Relaxed structures: Nb2Cr3Si

One point defect at a time was put into Nb2Cr3Si: Cr-on-Si antisite; Cr vacancy; Cr-on-Nb antisite. The perfect cell has 24 atoms. Its lattice was held, and the atoms relaxed.

Nb2Cr3Si (R-3m), relaxed in r2SCAN (VASP):
{"group": "R-3m", "cell": {"a": 4.804, "c": 12.268}, "sites": [["Cr", "9d", 0, 0.5, 0.5], ["Nb", "6c", 0, 0, 0.3769], ["Si", "3a", 0, 0, 0]]}

Nb2Cr3Si (R-3m), relaxed in PBEsol (VASP):
{"group": "R-3m", "cell": {"a": 4.782, "c": 12.199}, "sites": [["Cr", "9d", 0, 0.5, 0.5], ["Nb", "6c", 0, 0, 0.377], ["Si", "3a", 0, 0, 0]]}

Nb2Cr3Si (R-3m), relaxed in r2SCAN-L (VASP):
{"group": "R-3m", "cell": {"a": 4.808, "c": 12.276}, "sites": [["Cr", "9d", 0, 0.5, 0.5], ["Nb", "6c", 0, 0, 0.3768], ["Si", "3a", 0, 0, 0]]}

A neutral Cr-on-Si antisite in Nb2Cr3Si (R-3m), 24-atom cell, relaxed in r2SCAN (VASP):
{"group": "R-3m", "cell": {"a": 9.607, "c": 12.268}, "sites": [["Cr", "3a", 0, 0, 0], ["Cr", "18g", 0, 0.2523, 0.5], ["Cr", "18h", 0.0823, 0.1646, 0.1661], ["Nb", "6c", 0, 0, 0.3785], ["Nb", "18h", 0.001, 0.5005, 0.3757], ["Si", "9e", 0, 0.5, 0]]}

A neutral Cr-on-Si antisite in Nb2Cr3Si (R-3m), 24-atom cell, relaxed in PBEsol (VASP):
{"group": "R-3m", "cell": {"a": 9.563, "c": 12.199}, "sites": [["Cr", "3a", 0, 0, 0], ["Cr", "18g", 0, 0.2522, 0.5], ["Cr", "18h", 0.0825, 0.1651, 0.1658], ["Nb", "6c", 0, 0, 0.3783], ["Nb", "18h", 0.0012, 0.5006, 0.3758], ["Si", "9e", 0, 0.5, 0]]}

A neutral Cr-on-Si antisite in Nb2Cr3Si (R-3m), 24-atom cell, relaxed in r2SCAN-L (VASP):
{"group": "R-3m", "cell": {"a": 9.616, "c": 12.276}, "sites": [["Cr", "3a", 0, 0, 0], ["Cr", "18g", 0, 0.2522, 0.5], ["Cr", "18h", 0.0824, 0.1648, 0.166], ["Nb", "6c", 0, 0, 0.3783], ["Nb", "18h", 0.0012, 0.5006, 0.3756], ["Si", "9e", 0, 0.5, 0]]}

A neutral Cr vacancy in Nb2Cr3Si (R-3m), 24-atom cell, relaxed in r2SCAN (VASP):
{"group": "C2/m", "cell": {"a": 9.882, "b": 9.607, "c": 6.891, "beta": 92.25}, "sites": [["Cr", "2b", 0, 0.5, 0], ["Cr", "4f", 0.25, 0.25, 0.5], ["Cr", "8j", 0.12, 0.1223, 0.2425], ["Cr", "8j", 0.1249, 0.3741, 0.2496], ["Nb", "4i", 0.1265, 0, 0.6177], ["Nb", "4i", 0.1278, 0.5, 0.6248], ["Nb", "8j", 0.1244, 0.2555, 0.8724], ["Si", "4h", 0, 0.2499, 0.5], ["Si", "4i", 0.2452, 0, 0.9964]]}

A neutral Cr vacancy in Nb2Cr3Si (R-3m), 24-atom cell, relaxed in PBEsol (VASP):
{"group": "C2/m", "cell": {"a": 9.83, "b": 9.563, "c": 6.857, "beta": 92.2}, "sites": [["Cr", "2b", 0, 0.5, 0], ["Cr", "4f", 0.25, 0.25, 0.5], ["Cr", "8j", 0.1191, 0.1219, 0.2416], ["Cr", "8j", 0.1247, 0.3737, 0.2494], ["Nb", "4i", 0.1268, 0, 0.6173], ["Nb", "4i", 0.1279, 0.5, 0.6246], ["Nb", "8j", 0.1248, 0.2554, 0.8723], ["Si", "4h", 0, 0.2497, 0.5], ["Si", "4i", 0.2441, 0, 0.9952]]}

A neutral Cr vacancy in Nb2Cr3Si (R-3m), 24-atom cell, relaxed in r2SCAN-L (VASP):
{"group": "C2/m", "cell": {"a": 9.889, "b": 9.616, "c": 6.897, "beta": 92.24}, "sites": [["Cr", "2b", 0, 0.5, 0], ["Cr", "4f", 0.25, 0.25, 0.5], ["Cr", "8j", 0.1201, 0.1222, 0.2425], ["Cr", "8j", 0.1249, 0.3741, 0.2496], ["Nb", "4i", 0.1264, 0, 0.6183], ["Nb", "4i", 0.1276, 0.5, 0.6247], ["Nb", "8j", 0.1244, 0.255, 0.8725], ["Si", "4h", 0, 0.2499, 0.5], ["Si", "4i", 0.245, 0, 0.9964]]}

A neutral Cr-on-Nb antisite in Nb2Cr3Si (R-3m), 24-atom cell, spin-polarized, relaxed in r2SCAN (VASP):
{"group": "R3m", "cell": {"a": 9.607, "c": 12.268}, "sites": [["Cr", "3a", 0, 0, 0.3763], ["Cr", "9b", 0.0832, 0.1663, 0.1672], ["Cr", "9b", 0.1672, 0.0836, 0.8335], ["Cr", "18c", 0.0846, 0.4175, 0.1663], ["Nb", "3a", 0, 0, 0.6196], ["Nb", "9b", 0.0008, 0.5004, 0.3773], ["Nb", "9b", 0.168, 0.336, 0.9574], ["Si", "3a", 0, 0, 0.0001], ["Si", "9b", 0.0016, 0.5008, 0.0001]]}

A neutral Cr-on-Nb antisite in Nb2Cr3Si (R-3m), 24-atom cell, spin-polarized, relaxed in PBEsol (VASP):
{"group": "R3m", "cell": {"a": 9.563, "c": 12.199}, "sites": [["Cr", "3a", 0, 0, 0.3781], ["Cr", "9b", 0.083, 0.1661, 0.1676], ["Cr", "9b", 0.1678, 0.0839, 0.8333], ["Cr", "18c", 0.0855, 0.4182, 0.1659], ["Nb", "3a", 0, 0, 0.6202], ["Nb", "9b", 0.0003, 0.5001, 0.3773], ["Nb", "9b", 0.1689, 0.3377, 0.9574], ["Si", "3a", 0, 0, 0.9998], ["Si", "9b", 0.0024, 0.5012, 0.9999]]}
